Crystal record: Pt2CdB (P-3m1)

Pt2CdB was modelled from Pt2AgB (P-3m1) by replacing Ag by Cd.

Our DFT code relaxed the cell in PBEsol, with our DFT code's soft PAW datasets, plane waves to 420 eV, Gaussian smearing of 0.1 eV. A copy was also relaxed with the hybrid HSE06 (our DFT code).

Computing times, on virtual CPUs of a shared AMD EPYC server
Method | k-points | One run
PBEsol (our DFT code) | 14×14×6 | 21 s on 1 CPU
r2SCAN (our DFT code) | 14×14×6 | 23 s on 1 CPU
mBEEF (VASP) | 14×14×6 | not given
HSE06 (our DFT code) | 11×11×5 | 27 s on 4 CPUs
HSE12s (our DFT code) | 11×11×5 | 22 s on 4 CPUs
One run is the wall time to compute the 4-atom cell from scratch, at fixed geometry with those k-points, plus any analysis of its bands, orbitals and charges, which differs between methods.

The plasma energy is the unscreened one, from the bands' slopes on the Fermi surface, which was sampled on a fine grid of its own, and not on the k-mesh. It is not the plasmon's energy, which is shifted by transitions between bands. Among metals that have been measured, Drude fits to optical data mostly come within 10% of such values for simple and noble metals. They are up to about 40% lower for transition metals and their compounds, and lower still for strongly correlated ones. The mean over directions is a root mean square, and can be far from the value in any one direction: here the values in the basal plane and along c differ by a factor of up to 1.6. Spin-orbit coupling can matter with Pt: in tests on metals with 5d elements, it lowered the plasma energy by 5% typically and 17% at most. The product ρλ of resistivity and mean free path follows from the Fermi surface alone, which was sampled on a fine grid of its own, and not on the k-mesh. It assumes one mean free path λ for all electrons, and gives neither ρ nor λ by itself. The smaller it is, the less resistivity a thin film's or wire's surfaces add. As a guide to real films it is rough: among metals that have been measured, fits to resistivity against thickness match it for some, and are larger for most, at times tenfold. The mean over directions is a harmonic one, and can be far from the value in any one direction: here the values in the basal plane and along c differ by a factor of up to 2.3. Spin-orbit coupling can matter with Pt: in tests on W and Pt, it raised ρλ by 10 to 25%. HSE06 tends to make a metal's bands too wide and its moments too large, so a GGA is often nearer to measurement.

{"space_group": "P-3m1 (No. 164)", "abc_angstrom": [3.053, 3.053, 7.095], "angles": [90, 90, 120], "sites": [["B", "1b", 0, 0, 0.5], ["Cd", "1a", 0, 0, 0], ["Pt", "2d", 0.3333, 0.6667, 0.3224]]}

Property | PBEsol | HSE06
Formation energy (eV/atom) | −0.179 | −0.284
Volume per atom (Å³) | 14.32 | 14.62
Drude plasma energy (mean over directions), in eV | 5.16 | n/a
Resistivity times mean free path, ρλ (mean over directions), in 10⁻¹⁶ Ω m² | 17.3 | n/a

It has no band gap in PBEsol. It has none in HSE06 or HSE12s either. r2SCAN in our DFT code disagrees on the resistivity times mean free path, ρλ (mean over directions), giving 12.1 × 10⁻¹⁶ Ω m². The machine-learned potential SevenNet-0 has no result, as it relaxes the crystal to another structure.

At 0 K, PBEsol finds it unstable against strain, though HSE06 finds no imaginary vibration at the zone centre.